Relaxed structures: In2AlP3

Biaxial strain was applied to In2AlP3 in the (001) plane. Positive strain is tensile. Indices refer to the conventional cell of the ordered crystal (C2/m). The atoms and the rest of the lattice relaxed, so that the only stress is the imposed one.

In2AlP3 (C2/m), relaxed in r2SCAN (VASP):
{"group": "C2/m", "cell": {"a": 6.12, "b": 4.485, "c": 8.733, "beta": 97.06}, "sites": [["Al", "2c", 0, 0, 0.5], ["In", "4i", 0.163, 0.5, 0.1657], ["P", "2a", 0, 0, 0], ["P", "4i", 0.125, 0.5, 0.6096]]}

In2AlP3 (C2/m), relaxed in r2SCAN+rVV10 (VASP):
{"group": "C2/m", "cell": {"a": 6.06, "b": 4.517, "c": 8.643, "beta": 98.49}, "sites": [["Al", "2b", 0, 0.5, 0], ["In", "4i", 0.166, 0, 0.6673], ["P", "2d", 0, 0.5, 0.5], ["P", "4i", 0.1279, 0, 0.1112]]}

In2AlP3 (C2/m), relaxed in SCAN+rVV10 (VASP):
{"group": "C2/m", "cell": {"a": 6.015, "b": 4.553, "c": 8.629, "beta": 98.88}, "sites": [["Al", "2c", 0, 0, 0.5], ["In", "4i", 0.1645, 0.5, 0.1669], ["P", "2a", 0, 0, 0], ["P", "4i", 0.1289, 0.5, 0.6109]]}

In2AlP3 (C2/m), +0.75% biaxial strain in the (001) plane, relaxed in r2SCAN (VASP):
{"group": "C2/m", "cell": {"a": 6.165, "b": 4.519, "c": 8.679, "beta": 97.4}, "sites": [["Al", "2c", 0, 0, 0.5], ["In", "4i", 0.165, 0.5, 0.1661], ["P", "2a", 0, 0, 0], ["P", "4i", 0.1241, 0.5, 0.6097]]}

In2AlP3 (C2/m), +0.75% biaxial strain in the (001) plane, relaxed in PBEsol (VASP):
{"group": "C2/m", "cell": {"a": 6.017, "b": 4.606, "c": 8.443, "beta": 100.25}, "sites": [["Al", "2c", 0, 0, 0.5], ["In", "4i", 0.1681, 0.5, 0.1691], ["P", "2a", 0, 0, 0], ["P", "4i", 0.1318, 0.5, 0.6147]]}

In2AlP3 (C2/m), +0.75% biaxial strain in the (001) plane, relaxed in WC (SIESTA):
{"group": "C2/m", "cell": {"a": 6.049, "b": 4.642, "c": 8.492, "beta": 100.42}, "sites": [["Al", "2c", 0, 0, 0.5], ["In", "4i", 0.1684, 0.5, 0.1699], ["P", "2a", 0, 0, 0], ["P", "4i", 0.1333, 0.5, 0.6154]]}

In2AlP3 (C2/m), +1.5% biaxial strain in the (001) plane, relaxed in r2SCAN (VASP):
{"group": "C2/m", "cell": {"a": 6.211, "b": 4.553, "c": 8.599, "beta": 97.66}, "sites": [["Al", "2c", 0, 0, 0.5], ["In", "4i", 0.1664, 0.5, 0.1664], ["P", "2a", 0, 0, 0], ["P", "4i", 0.1231, 0.5, 0.6103]]}

In2AlP3 (C2/m), +1.5% biaxial strain in the (001) plane, relaxed in PBEsol (VASP):
{"group": "C2/m", "cell": {"a": 6.062, "b": 4.64, "c": 8.367, "beta": 100.22}, "sites": [["Al", "2c", 0, 0, 0.5], ["In", "4i", 0.169, 0.5, 0.1694], ["P", "2a", 0, 0, 0], ["P", "4i", 0.1308, 0.5, 0.6151]]}

In2AlP3 (C2/m), +1.5% biaxial strain in the (001) plane, relaxed in WC (SIESTA):
{"group": "C2/m", "cell": {"a": 6.093, "b": 4.677, "c": 8.416, "beta": 100.39}, "sites": [["Al", "2c", 0, 0, 0.5], ["In", "4i", 0.1691, 0.5, 0.1701], ["P", "2a", 0, 0, 0], ["P", "4i", 0.1323, 0.5, 0.6158]]}

In2AlP3 (C2/m), +2.25% biaxial strain in the (001) plane, relaxed in r2SCAN (VASP):
{"group": "C2/m", "cell": {"a": 6.257, "b": 4.586, "c": 8.507, "beta": 97.92}, "sites": [["Al", "2c", 0, 0, 0.5], ["In", "4i", 0.168, 0.5, 0.167], ["P", "2a", 0, 0, 0], ["P", "4i", 0.1221, 0.5, 0.6111]]}

In2AlP3 (C2/m), +2.25% biaxial strain in the (001) plane, relaxed in PBEsol (VASP):
{"group": "C2/m", "cell": {"a": 6.107, "b": 4.675, "c": 8.302, "beta": 100.13}, "sites": [["Al", "2c", 0, 0, 0.5], ["In", "4i", 0.1695, 0.5, 0.1695], ["P", "2a", 0, 0, 0], ["P", "4i", 0.1297, 0.5, 0.6154]]}

In2AlP3 (C2/m), +2.25% biaxial strain in the (001) plane, relaxed in r2SCAN+rVV10 (VASP):
{"group": "C2/m", "cell": {"a": 6.193, "b": 4.623, "c": 8.398, "beta": 99.07}, "sites": [["Al", "2b", 0, 0.5, 0], ["In", "4i", 0.1698, 0, 0.6686], ["P", "2d", 0, 0.5, 0.5], ["P", "4i", 0.125, 0, 0.113]]}

In2AlP3 (C2/m), +2.25% biaxial strain in the (001) plane, relaxed in SCAN+rVV10 (VASP):
{"group": "C2/m", "cell": {"a": 6.15, "b": 4.657, "c": 8.371, "beta": 99.29}, "sites": [["Al", "2c", 0, 0, 0.5], ["In", "4i", 0.1701, 0.5, 0.1695], ["P", "2a", 0, 0, 0], ["P", "4i", 0.1264, 0.5, 0.6128]]}

In2AlP3 (C2/m), +2.25% biaxial strain in the (001) plane, relaxed in WC (SIESTA):
{"group": "C2/m", "cell": {"a": 6.138, "b": 4.711, "c": 8.347, "beta": 100.33}, "sites": [["Al", "2c", 0, 0, 0.5], ["In", "4i", 0.1696, 0.5, 0.1702], ["P", "2a", 0, 0, 0], ["P", "4i", 0.1314, 0.5, 0.6162]]}

In2AlP3 (C2/m), +2.25% biaxial strain in the (001) plane, other dimensions held, relaxed in r2SCAN (VASP):
{"group": "C2/m", "cell": {"a": 6.258, "b": 4.586, "c": 8.737, "beta": 97.34}, "sites": [["Al", "2c", 0, 0, 0.5], ["In", "4i", 0.165, 0.5, 0.1649], ["P", "2a", 0, 0, 0], ["P", "4i", 0.1214, 0.5, 0.6084]]}

In2AlP3 (C2/m), +2.25% biaxial strain in the (001) plane, other dimensions held, relaxed in PBEsol (VASP):
{"group": "C2/m", "cell": {"a": 6.107, "b": 4.675, "c": 8.529, "beta": 100.42}, "sites": [["Al", "2c", 0, 0, 0.5], ["In", "4i", 0.169, 0.5, 0.1684], ["P", "2a", 0, 0, 0], ["P", "4i", 0.13, 0.5, 0.6133]]}

In2AlP3 (C2/m), +2.25% biaxial strain in the (001) plane, other dimensions held, relaxed in WC (SIESTA):
{"group": "C2/m", "cell": {"a": 6.139, "b": 4.711, "c": 8.571, "beta": 100.65}, "sites": [["Al", "2c", 0, 0, 0.5], ["In", "4i", 0.1694, 0.5, 0.1692], ["P", "2a", 0, 0, 0], ["P", "4i", 0.1318, 0.5, 0.6141]]}
